Relaxed structures: Zr3SiSe

Biaxial strain was applied to Zr3SiSe in the (001) plane. Positive strain is tensile. Indices refer to the conventional cell of the ordered crystal (Cmcm). The atoms and the rest of the lattice relaxed, so that the only stress is the imposed one.

Zr3SiSe (Cmcm), relaxed in vdW-DF3-opt1 (Quantum ESPRESSO):
{"group": "Cmcm", "cell": {"a": 3.653, "b": 12.279, "c": 9.091}, "sites": [["Se", "4a", 0, 0, 0], ["Si", "4c", 0, 0.2568, 0.25], ["Zr", "4c", 0, 0.0863, 0.75], ["Zr", "8f", 0, 0.3452, 0.5623]]}

Zr3SiSe (Cmcm), relaxed in HISS (our DFT code):
{"group": "Cmcm", "cell": {"a": 3.637, "b": 12.392, "c": 9.067}, "sites": [["Se", "4a", 0, 0, 0], ["Si", "4c", 0, 0.2586, 0.25], ["Zr", "4c", 0, 0.0854, 0.75], ["Zr", "8f", 0, 0.3442, 0.5637]]}

Zr3SiSe (Cmcm), +0.8% biaxial strain in the (001) plane, relaxed in r2SCAN (our DFT code):
{"group": "Cmcm", "cell": {"a": 3.697, "b": 12.544, "c": 9.049}, "sites": [["Se", "4a", 0, 0, 0], ["Si", "4c", 0, 0.2574, 0.25], ["Zr", "4c", 0, 0.0895, 0.75], ["Zr", "8f", 0, 0.3443, 0.5629]]}

Zr3SiSe (Cmcm), +0.8% biaxial strain in the (001) plane, relaxed in PBEsol (our DFT code):
{"group": "Cmcm", "cell": {"a": 3.684, "b": 12.258, "c": 8.996}, "sites": [["Se", "4a", 0, 0, 0], ["Si", "4c", 0, 0.255, 0.75], ["Zr", "4c", 0, 0.0893, 0.25], ["Zr", "8f", 0, 0.3466, 0.061]]}

Zr3SiSe (Cmcm), +0.8% biaxial strain in the (001) plane, relaxed in vdW-DF3-opt1 (Quantum ESPRESSO):
{"group": "Cmcm", "cell": {"a": 3.682, "b": 12.378, "c": 9.025}, "sites": [["Se", "4a", 0, 0, 0], ["Si", "4c", 0, 0.2561, 0.25], ["Zr", "4c", 0, 0.0891, 0.75], ["Zr", "8f", 0, 0.3453, 0.5617]]}

Zr3SiSe (Cmcm), +0.8% biaxial strain in the (001) plane, relaxed in HISS (our DFT code):
{"group": "Cmcm", "cell": {"a": 3.666, "b": 12.49, "c": 9.009}, "sites": [["Se", "4a", 0, 0, 0], ["Si", "4c", 0, 0.258, 0.25], ["Zr", "4c", 0, 0.0877, 0.75], ["Zr", "8f", 0, 0.3441, 0.5634]]}

Zr3SiSe (Cmcm), +1.6% biaxial strain in the (001) plane, relaxed in r2SCAN (our DFT code):
{"group": "Cmcm", "cell": {"a": 3.727, "b": 12.644, "c": 8.982}, "sites": [["Se", "4a", 0, 0, 0], ["Si", "4c", 0, 0.2566, 0.25], ["Zr", "4c", 0, 0.0924, 0.75], ["Zr", "8f", 0, 0.3441, 0.5622]]}

Zr3SiSe (Cmcm), +1.6% biaxial strain in the (001) plane, relaxed in PBEsol (our DFT code):
{"group": "Cmcm", "cell": {"a": 3.714, "b": 12.355, "c": 8.928}, "sites": [["Se", "4a", 0, 0, 0], ["Si", "4c", 0, 0.2542, 0.25], ["Zr", "4c", 0, 0.0923, 0.75], ["Zr", "8f", 0, 0.3466, 0.5602]]}

Zr3SiSe (Cmcm), +1.6% biaxial strain in the (001) plane, relaxed in vdW-DF3-opt1 (Quantum ESPRESSO):
{"group": "Cmcm", "cell": {"a": 3.711, "b": 12.476, "c": 8.955}, "sites": [["Se", "4a", 0, 0, 0], ["Si", "4c", 0, 0.2552, 0.25], ["Zr", "4c", 0, 0.0922, 0.75], ["Zr", "8f", 0, 0.3453, 0.5609]]}

Zr3SiSe (Cmcm), +1.6% biaxial strain in the (001) plane, relaxed in HISS (our DFT code):
{"group": "Cmcm", "cell": {"a": 3.696, "b": 12.589, "c": 8.949}, "sites": [["Se", "4a", 0, 0, 0], ["Si", "4c", 0, 0.2574, 0.25], ["Zr", "4c", 0, 0.0902, 0.75], ["Zr", "8f", 0, 0.3438, 0.563]]}

Zr3SiSe (Cmcm), +2.4% biaxial strain in the (001) plane, relaxed in r2SCAN (our DFT code):
{"group": "Cmcm", "cell": {"a": 3.756, "b": 12.743, "c": 8.903}, "sites": [["Se", "4a", 0, 0, 0], ["Si", "4c", 0, 0.2554, 0.25], ["Zr", "4c", 0, 0.0958, 0.75], ["Zr", "8f", 0, 0.3438, 0.5609]]}

Zr3SiSe (Cmcm), +2.4% biaxial strain in the (001) plane, relaxed in PBEsol (our DFT code):
{"group": "Cmcm", "cell": {"a": 3.743, "b": 12.452, "c": 8.852}, "sites": [["Se", "4a", 0, 0, 0], ["Si", "4c", 0, 0.253, 0.25], ["Zr", "4c", 0, 0.0957, 0.75], ["Zr", "8f", 0, 0.3464, 0.5591]]}

Zr3SiSe (Cmcm), +2.4% biaxial strain in the (001) plane, relaxed in vdW-DF3-opt1 (Quantum ESPRESSO):
{"group": "Cmcm", "cell": {"a": 3.74, "b": 12.574, "c": 8.876}, "sites": [["Se", "4a", 0, 0, 0], ["Si", "4c", 0, 0.2539, 0.25], ["Zr", "4c", 0, 0.0957, 0.75], ["Zr", "8f", 0, 0.3453, 0.5597]]}

Zr3SiSe (Cmcm), +2.4% biaxial strain in the (001) plane, relaxed in HSE06 (our DFT code):
{"group": "Cmcm", "cell": {"a": 3.729, "b": 12.674, "c": 8.914}, "sites": [["Se", "4a", 0, 0, 0], ["Si", "4c", 0, 0.2565, 0.75], ["Zr", "4c", 0, 0.0926, 0.25], ["Zr", "8f", 0, 0.3439, 0.062]]}

Zr3SiSe (Cmcm), +2.4% biaxial strain in the (001) plane, relaxed in HISS (our DFT code):
{"group": "Cmcm", "cell": {"a": 3.725, "b": 12.688, "c": 8.89}, "sites": [["Se", "4a", 0, 0, 0], ["Si", "4c", 0, 0.2568, 0.25], ["Zr", "4c", 0, 0.0927, 0.75], ["Zr", "8f", 0, 0.3434, 0.5623]]}

Zr3SiSe (Cmcm), +2.4% biaxial strain in the (001) plane, other dimensions held, relaxed in r2SCAN (our DFT code):
{"group": "Cmcm", "cell": {"a": 3.756, "b": 12.743, "c": 9.113}, "sites": [["Se", "4a", 0, 0, 0], ["Si", "4c", 0, 0.2577, 0.25], ["Zr", "4c", 0, 0.0916, 0.75], ["Zr", "8f", 0, 0.3431, 0.5624]]}

Zr3SiSe (Cmcm), +2.4% biaxial strain in the (001) plane, other dimensions held, relaxed in PBEsol (our DFT code):
{"group": "Cmcm", "cell": {"a": 3.743, "b": 12.452, "c": 9.062}, "sites": [["Se", "4a", 0, 0, 0], ["Si", "4c", 0, 0.2552, 0.25], ["Zr", "4c", 0, 0.0913, 0.75], ["Zr", "8f", 0, 0.3456, 0.5603]]}

Zr3SiSe (Cmcm), +2.4% biaxial strain in the (001) plane, other dimensions held, relaxed in vdW-DF3-opt1 (Quantum ESPRESSO):
{"group": "Cmcm", "cell": {"a": 3.74, "b": 12.574, "c": 9.091}, "sites": [["Se", "4a", 0, 0, 0], ["Si", "4c", 0, 0.2563, 0.25], ["Zr", "4c", 0, 0.0911, 0.75], ["Zr", "8f", 0, 0.3443, 0.5611]]}

Zr3SiSe (Cmcm), +2.4% biaxial strain in the (001) plane, other dimensions held, relaxed in HISS (our DFT code):
{"group": "Cmcm", "cell": {"a": 3.725, "b": 12.688, "c": 9.067}, "sites": [["Se", "4a", 0, 0, 0], ["Si", "4c", 0, 0.2582, 0.25], ["Zr", "4c", 0, 0.0897, 0.75], ["Zr", "8f", 0, 0.343, 0.5631]]}
